Relaxed structures: InHO

In InHO, every In atom was replaced by Au, Hg or Tl. Each began in the structure of InHO, and the atoms and the lattice relaxed within its symmetry.

InHO (P-1), relaxed in rev-vdW-DF2 (VASP):
{"group": "P-1", "cell": {"a": 3.433, "b": 3.441, "c": 9.191, "alpha": 86.94, "beta": 89.86, "gamma": 60.09}, "sites": [["H", "2i", 0.0636, 0.8762, 0.0116], ["In", "2i", 0.0135, 0.9707, 0.6546], ["O", "2i", 0.3122, 0.3793, 0.2594]]}

InHO (P-1), relaxed in vdW-DF2 (VASP):
{"group": "P-1", "cell": {"a": 3.551, "b": 3.558, "c": 9.34, "alpha": 86.43, "beta": 89.82, "gamma": 60.08}, "sites": [["H", "2i", 0.06, 0.8829, 0.0119], ["In", "2i", 0.0156, 0.9663, 0.6569], ["O", "2i", 0.3095, 0.3849, 0.2615]]}

InHO (P-1), relaxed in r2SCAN+D3(BJ) (VASP):
{"group": "P-1", "cell": {"a": 3.409, "b": 3.419, "c": 8.839, "alpha": 87.63, "beta": 89.93, "gamma": 60.1}, "sites": [["H", "2i", 0.0634, 0.8755, 0.0089], ["In", "2i", 0.0111, 0.9769, 0.66], ["O", "2i", 0.316, 0.3696, 0.2526]]}

InHO (P-1), relaxed in LDA (SIESTA) (doubtful: it relaxed to a cell whose proportions differ from the given one's by over 8%):
{"group": "P-1", "cell": {"a": 3.395, "b": 3.414, "c": 8.215, "alpha": 86.62, "beta": 89.9, "gamma": 60.22}, "sites": [["H", "2i", 0.0684, 0.8663, 0.0139], ["In", "2i", 0.016, 0.9663, 0.6703], ["O", "2i", 0.3081, 0.3865, 0.2336]]}

AuHO (P-1), unstable to distortion according to a learned potential, relaxed in rev-vdW-DF2 (VASP):
{"group": "P-1", "cell": {"a": 2.869, "b": 3.796, "c": 8.642, "alpha": 81.97, "beta": 83.46, "gamma": 67.87}, "sites": [["Au", "2i", 0.4349, 0.4942, 0.677], ["H", "2i", 0.055, 0.0309, 0.0311], ["O", "2i", 0.2841, 0.073, 0.3131]]}

HgHO (C2/m), relaxed in vdW-DF2 (VASP):
{"group": "C2/m", "cell": {"a": 6.372, "b": 4.077, "c": 8.875, "beta": 98.76}, "sites": [["H", "4i", 0.0269, 0, 0.0401], ["Hg", "4i", 0.225, 0, 0.6688], ["O", "4i", 0.1582, 0, 0.344]]}

HgHO (C2/m), relaxed in r2SCAN+D3(BJ) (VASP):
{"group": "C2/m", "cell": {"a": 5.958, "b": 3.989, "c": 8.224, "beta": 96.86}, "sites": [["H", "4i", 0.0315, 0, 0.0424], ["Hg", "4i", 0.2283, 0, 0.6715], ["O", "4i", 0.1765, 0, 0.3385]]}

TlHO (P-1), relaxed in rev-vdW-DF2 (VASP):
{"group": "P-1", "cell": {"a": 3.585, "b": 3.597, "c": 9.211, "alpha": 86.47, "beta": 89.83, "gamma": 60.13}, "sites": [["H", "2i", 0.0607, 0.8816, 0.0122], ["O", "2i", 0.3086, 0.3869, 0.2504], ["Tl", "2i", 0.0156, 0.9662, 0.6575]]}

TlHO (P-1), relaxed in LDA (SIESTA) (doubtful: it relaxed to a cell whose proportions differ from the given one's by over 8%):
{"group": "P-1", "cell": {"a": 3.536, "b": 3.563, "c": 8.345, "alpha": 84.6, "beta": 89.78, "gamma": 60.3}, "sites": [["H", "2i", 0.0649, 0.8735, 0.02], ["O", "2i", 0.2936, 0.4191, 0.2266], ["Tl", "2i", 0.0258, 0.9445, 0.6716]]}

TlHO (P-1), held on the lattice of InHO, relaxed in rev-vdW-DF2 (VASP):
{"group": "P-1", "cell": {"a": 3.433, "b": 3.441, "c": 9.191, "alpha": 86.98, "beta": 89.9, "gamma": 60.08}, "sites": [["H", "2i", 0.0635, 0.8755, 0.0106], ["O", "2i", 0.3116, 0.3793, 0.2396], ["Tl", "2i", 0.0123, 0.9742, 0.6559]]}
